Relaxed structures: TaWSSe3

In TaWSSe3, one S atom in 4 was replaced by Te or Bi. All runs used one cell of 24 atoms, in which the atoms and the lattice relaxed.

TaWSSe3 (P3m1), relaxed in vdW-DF2 (SIESTA):
{"group": "P3m1", "cell": {"a": 3.491, "c": 13.398}, "sites": [["S", "1b", "1/3", "2/3", 0.1265], ["Se", "1b", "1/3", "2/3", 0.3721], ["Se", "1c", "2/3", "1/3", 0.6263], ["Se", "1c", "2/3", "1/3", 0.8811], ["Ta", "1c", "2/3", "1/3", 0.2402], ["W", "1b", "1/3", "2/3", 0.7537]]}

Te substituting for S in TaWSSe3 (P3m1), 1 in 4, relaxed in rev-vdW-DF2 (VASP):
{"group": "P3m1", "cell": {"a": 6.73, "c": 13.027}, "sites": [["S", "3d", 0.5017, 0.0034, 0.1309], ["Se", "1a", 0, 0, 0.3733], ["Se", "1c", "2/3", "1/3", 0.6208], ["Se", "1c", "2/3", "1/3", 0.8767], ["Se", "3d", 0.1663, 0.3325, 0.6209], ["Se", "3d", 0.1675, 0.335, 0.876], ["Se", "3d", 0.5011, 0.0022, 0.384], ["Ta", "1c", "2/3", "1/3", 0.2497], ["Ta", "3d", 0.1747, 0.3495, 0.2491], ["Te", "1a", 0, 0, 0.1026], ["W", "1a", 0, 0, 0.7492], ["W", "3d", 0.5002, 0.0005, 0.7483]]}

Te substituting for S in TaWSSe3 (P3m1), 1 in 4, relaxed in vdW-DF2 (SIESTA):
{"group": "P3m1", "cell": {"a": 7.04, "c": 13.691}, "sites": [["S", "3d", 0.5032, 0.0065, 0.1367], ["Se", "1a", 0, 0, 0.3639], ["Se", "1c", "2/3", "1/3", 0.6249], ["Se", "1c", "2/3", "1/3", 0.8734], ["Se", "3d", 0.1664, 0.3327, 0.6247], ["Se", "3d", 0.1674, 0.3348, 0.8726], ["Se", "3d", 0.5014, 0.0028, 0.3797], ["Ta", "1c", "2/3", "1/3", 0.2514], ["Ta", "3d", 0.1786, 0.3573, 0.2475], ["Te", "1a", 0, 0, 0.1075], ["W", "1a", 0, 0, 0.7491], ["W", "3d", 0.5001, 0.0002, 0.7487]]}

Bi substituting for S in TaWSSe3 (P3m1), 1 in 4, relaxed in rev-vdW-DF2 (VASP):
{"group": "P3m1", "cell": {"a": 6.648, "c": 13.345}, "sites": [["Bi", "1a", 0, 0, 0.0828], ["S", "3d", 0.5005, 0.0009, 0.1369], ["Se", "1a", 0, 0, 0.3873], ["Se", "1c", "2/3", "1/3", 0.619], ["Se", "1c", "2/3", "1/3", 0.8722], ["Se", "3d", 0.0022, 0.5011, 0.3842], ["Se", "3d", 0.1664, 0.3328, 0.6196], ["Se", "3d", 0.1678, 0.3356, 0.8709], ["Ta", "1c", "2/3", "1/3", 0.2514], ["Ta", "3d", 0.1636, 0.3273, 0.2571], ["W", "1a", 0, 0, 0.746], ["W", "3d", 0.5007, 0.0013, 0.7451]]}

Bi substituting for S in TaWSSe3 (P3m1), 1 in 4, relaxed in vdW-DF2 (SIESTA):
{"group": "P3m1", "cell": {"a": 6.974, "c": 14.043}, "sites": [["Bi", "1a", 0, 0, 0.0876], ["S", "3d", 0.0002, 0.5001, 0.1467], ["Se", "1a", 0, 0, 0.3811], ["Se", "1c", "2/3", "1/3", 0.6221], ["Se", "1c", "2/3", "1/3", 0.8667], ["Se", "3d", 0.0025, 0.5012, 0.38], ["Se", "3d", 0.1665, 0.3329, 0.6224], ["Se", "3d", 0.1676, 0.3352, 0.8655], ["Ta", "1c", "2/3", "1/3", 0.253], ["Ta", "3d", 0.1625, 0.3249, 0.2564], ["W", "1a", 0, 0, 0.7445], ["W", "3d", 0.5004, 0.0009, 0.744]]}
